Relaxed structures: MgGa2Se3Te

The Se and Te atoms of MgGa2Se3Te were arranged in different patterns on the sites that they share. All patterns used one cell of 14 atoms with 8 of these sites, and the atoms and the lattice relaxed.

MgGa2Se3Te (P1), P1 order with 50% unlike pairs, relaxed in HSE06 (VASP):
14
Lattice="3.0408 -2.8354 5.5277 -2.9366 3.0992 5.5293 -5.7 -5.9588 0.0034" pbc="T T T"
Mg -5.701 -5.956 0.02
Se -4.294 -4.287 1.426
Se -1.574 -1.514 1.409
Ga -0.031 -2.906 2.669
Te -4.223 -7.136 3.919
Te -4.362 -1.19 3.918
Se -1.37 -4.391 4.04
Se -1.508 1.555 4.039
Ga 0.071 -5.717 5.482
Mg -2.799 -2.845 5.547
Ga -0.067 0.23 5.481
Se -4.372 -4.361 6.939
Se -1.392 -1.176 6.953
Ga -2.829 -5.753 8.199

MgGa2Se3Te (P1), P1 order with 50% unlike pairs, relaxed in PBEsol (VASP):
14
Lattice="2.995 -2.8118 5.4696 -2.9116 3.0633 5.4766 -5.6417 -5.9082 0.019" pbc="T T T"
Mg -5.634 -5.91 0.04
Se -1.595 -1.464 1.431
Se -4.206 -4.28 1.462
Ga -0.04 -2.884 2.648
Te -4.157 -7.043 3.866
Te -4.29 -1.152 3.86
Se -1.41 -4.398 3.96
Se -1.543 1.494 3.954
Ga 0.05 -5.665 5.429
Ga -0.082 0.226 5.423
Mg -2.771 -2.83 5.504
Se -4.374 -4.292 6.914
Se -1.344 -1.2 6.926
Ga -2.819 -5.712 8.13

MgGa2Se3Te (P1), P1 order with 50% unlike pairs, relaxed in r2SCAN (VASP):
14
Lattice="3.0295 -2.8334 5.5217 -2.936 3.0878 5.5243 -5.697 -5.9537 0.0139" pbc="T T T"
Mg -5.693 -5.955 0.035
Se -4.285 -4.287 1.435
Se -1.577 -1.504 1.412
Ga -0.038 -2.905 2.668
Te -4.225 -7.132 3.928
Te -4.359 -1.194 3.923
Se -1.383 -4.394 4.032
Se -1.517 1.544 4.026
Ga 0.059 -5.709 5.481
Ga -0.075 0.228 5.475
Mg -2.798 -2.851 5.551
Se -4.379 -4.354 6.942
Se -1.389 -1.183 6.951
Ga -2.839 -5.755 8.198

MgGa2Se3Te (C2), relaxed in PBEsol (VASP):
{"group": "C2", "cell": {"a": 8.149, "b": 10.983, "c": 8.316, "beta": 91.05}, "sites": [["Ga", "2a", 0, 0.0073, 0], ["Ga", "2b", 0, 0.4967, 0.5], ["Ga", "4c", 0.2485, 0.7557, 0.2481], ["Mg", "2a", 0, 0.4891, 0], ["Mg", "2b", 0, 0.0029, 0.5], ["Se", "4c", 0.0029, 0.1382, 0.2376], ["Se", "4c", 0.2321, 0.8676, 0.9954], ["Se", "4c", 0.2379, 0.3648, 0.4973], ["Te", "4c", 0.032, 0.6439, 0.7425]]}

MgGa2Se3Te (C2), relaxed in r2SCAN (VASP):
{"group": "C2", "cell": {"a": 8.229, "b": 11.06, "c": 8.398, "beta": 90.91}, "sites": [["Ga", "2a", 0, 0.495, 0], ["Ga", "2b", 0, 0.0048, 0.5], ["Ga", "4c", 0.2498, 0.2544, 0.2517], ["Mg", "2a", 0, 0.0011, 0], ["Mg", "2b", 0, 0.4877, 0.5], ["Se", "4c", 0.0022, 0.1329, 0.2625], ["Se", "4c", 0.2335, 0.8686, 0.5008], ["Se", "4c", 0.238, 0.3662, 0.0024], ["Te", "4c", 0.0248, 0.6398, 0.2424]]}

MgGa2Se3Te (P1), P1 order with 42% unlike pairs, relaxed in HSE06 (VASP):
14
Lattice="3.0666 -2.8402 5.5425 -2.9769 2.8978 5.5378 -5.7615 -5.9997 -0.0389" pbc="T T T"
Ga -2.874 -3.011 0.013
Mg -5.683 -6.053 0.101
Se -4.218 -4.397 1.504
Se -1.49 -1.648 1.482
Ga -5.776 -3.049 2.818
Te -4.215 -7.306 3.98
Se -1.242 -4.532 4.09
Se -4.441 -1.443 4.064
Se -1.428 1.404 4.101
Mg -2.755 -2.889 5.398
Ga -0.048 0.041 5.561
Se -1.325 -1.452 6.974
Te -4.397 -4.394 7.057
Ga -2.895 -0.138 8.258

MgGa2Se3Te (P1), P1 order with 42% unlike pairs, relaxed in PBEsol (VASP):
14
Lattice="3.025 -2.8057 5.4861 -2.953 2.8694 5.4941 -5.7021 -5.9373 -0.0334" pbc="T T T"
Ga -2.846 -2.978 0.022
Mg -5.613 -5.995 0.123
Se -4.128 -4.384 1.547
Se -1.511 -1.598 1.515
Ga -5.727 -3.014 2.794
Te -4.148 -7.196 3.923
Se -1.276 -4.526 4.018
Se -4.378 -1.375 3.991
Se -1.463 1.358 4.023
Mg -2.728 -2.844 5.332
Ga -0.066 0.04 5.505
Se -1.28 -1.473 6.949
Te -4.396 -4.305 7.005
Ga -2.871 -0.143 8.194

MgGa2Se3Te (P1), P1 order with 42% unlike pairs, relaxed in r2SCAN (VASP):
14
Lattice="3.0574 -2.8365 5.5321 -2.9773 2.8933 5.5323 -5.7549 -5.9931 -0.0336" pbc="T T T"
Ga -2.87 -3.003 0.019
Mg -5.671 -6.05 0.116
Se -4.206 -4.394 1.515
Se -1.493 -1.639 1.491
Ga -5.779 -3.048 2.818
Te -4.209 -7.297 3.982
Se -1.248 -4.529 4.081
Se -4.44 -1.433 4.056
Se -1.442 1.395 4.09
Mg -2.754 -2.881 5.382
Ga -0.058 0.036 5.549
Te -4.399 -4.385 7.04
Se -1.324 -1.46 6.969
Ga -2.894 -0.141 8.25
